Computed properties of SrHfCoAs2 (I-4m2)

SrHfCoAs2 was derived from SrTiNiAs2 (I-4m2) by replacing Ti by Hf, then replacing Ni by Co.

How was it computed?
We optimised the atoms and lattice with plane-wave r2SCAN, keeping the symmetry. For comparison we relaxed it with the hybrid HSE06 and PBEsol.

Computing times, on virtual CPUs of a shared AMD EPYC server
Method | k-points | One run
r2SCAN | 9×9×9 | 2.1 min on 2 CPUs
PBEsol | 9×9×9 | 76 s on 1 CPU
r2SCAN+rVV10 | 9×9×9 | 83 s on 1 CPU
HSE06 | 9×9×9 | 77 s on 16 CPUs
HISS | 9×9×9 | 1.8 min on 16 CPUs
PBEsol+DMFT (w2dynamics) | 10×10×10 | not given
One run is the wall time to compute the 5-atom cell from scratch, at fixed geometry with those k-points, plus any analysis of its bands, orbitals and charges, which differs between methods. DMFT's k-points and times are for primitive cells, which can have fewer atoms, and one run covers its bands and all the iterations of its loop.

r2SCAN tends to overstate a metal's moments. HSE06 tends to make a metal's bands too wide and its moments too large, so a GGA is often nearer to measurement. Bulk SrHfCoAs2 was computed with parallel spins. At its relaxed geometry under PBEsol, one antiparallel start ends within 15 meV per magnetic atom, so the true order is left open. That test may not hold for r2SCAN, which finds much larger moments.

What does the calculation predict?
Property | Method and value
Formation energy (eV/atom) | r2SCAN gives −0.896, HSE06 gives −0.916, PBEsol gives −0.788
Spin moment per atom (μB) | r2SCAN gives 0.21, HSE06 gives 0.29, PBEsol gives 0.18
Volume per atom (Å³) | r2SCAN gives 21.63, HSE06 gives 21.99, PBEsol gives 20.64
Bulk modulus (GPa) | PBEsol gives 71

It has no band gap in r2SCAN, and the states at the Fermi level are mainly Co d. It has none in HSE06 or HISS either. Dynamical mean-field theory (PBEsol+DMFT in w2dynamics; U = 7.3 eV and J = 0.88 eV on Co d; a static U of 2 eV on As p) describes the paramagnet at 600 K. Such results depend on U and J, and some true Mott insulators stay metals. The paramagnet is a Fermi liquid. It has a mass enhancement of 2.0 and no large unscreened d moment.

What is known of its stability?
At 0 K, r2SCAN finds no imaginary vibration at the zone centre, though HSE06 finds it unstable, with imaginary vibration at the zone centre (down to 554i cm⁻¹).

Where are the atoms?
The crystal is tetragonal (I-4m2). Its primitive cell in extended XYZ format, in Å:
5
Lattice="0 -3.9924 0 -3.9924 0 0 1.9962 -1.9962 -6.7854" pbc="T T T"
Hf 0 -1.996 -3.393
Co -1.996 -3.992 -3.393
As -1.996 -1.996 -1.752
As 0 -3.992 -5.033
Sr 0 0 0